Relaxed structures: Rb2Pd3Te4

A uniaxial stress strained Rb2Pd3Te4 along [100]. Positive strain is tensile. Indices refer to the conventional cell of the ordered crystal (Fddd). The atoms and the rest of the lattice relaxed, so that the only stress is the imposed one.

Rb2Pd3Te4 (Fddd), +1% uniaxial strain along [100], relaxed in PBE (VASP):
{"group": "Fddd", "origin": 2, "cell": {"a": 6.978, "b": 11.921, "c": 28.834}, "sites": [["Pd", "8a", 0.125, 0.125, 0.125], ["Pd", "16g", 0.125, 0.125, 0.3738], ["Rb", "16g", 0.125, 0.125, 0.5547], ["Te", "32h", 0.1192, 0.2928, 0.0647]]}

Rb2Pd3Te4 (Fddd), +2% uniaxial strain along [100], relaxed in PBE (VASP):
{"group": "Fddd", "origin": 2, "cell": {"a": 7.047, "b": 11.86, "c": 28.755}, "sites": [["Pd", "8a", 0.125, 0.125, 0.125], ["Pd", "16g", 0.125, 0.125, 0.3738], ["Rb", "16g", 0.125, 0.125, 0.5547], ["Te", "32h", 0.1194, 0.2938, 0.0647]]}

Rb2Pd3Te4 (Fddd), +3% uniaxial strain along [100], relaxed in PBE (VASP):
{"group": "Fddd", "origin": 2, "cell": {"a": 7.116, "b": 11.804, "c": 28.673}, "sites": [["Pd", "8a", 0.125, 0.125, 0.125], ["Pd", "16g", 0.125, 0.125, 0.3739], ["Rb", "16g", 0.125, 0.125, 0.5546], ["Te", "32h", 0.1195, 0.2949, 0.0647]]}

Rb2Pd3Te4 (Fddd), +3% uniaxial strain along [100], other dimensions held, relaxed in PBE (VASP):
{"group": "Fddd", "origin": 2, "cell": {"a": 7.116, "b": 11.988, "c": 28.907}, "sites": [["Pd", "8a", 0.125, 0.125, 0.125], ["Pd", "16g", 0.125, 0.125, 0.3739], ["Rb", "16g", 0.125, 0.125, 0.5546], ["Te", "32h", 0.1194, 0.2938, 0.0656]]}
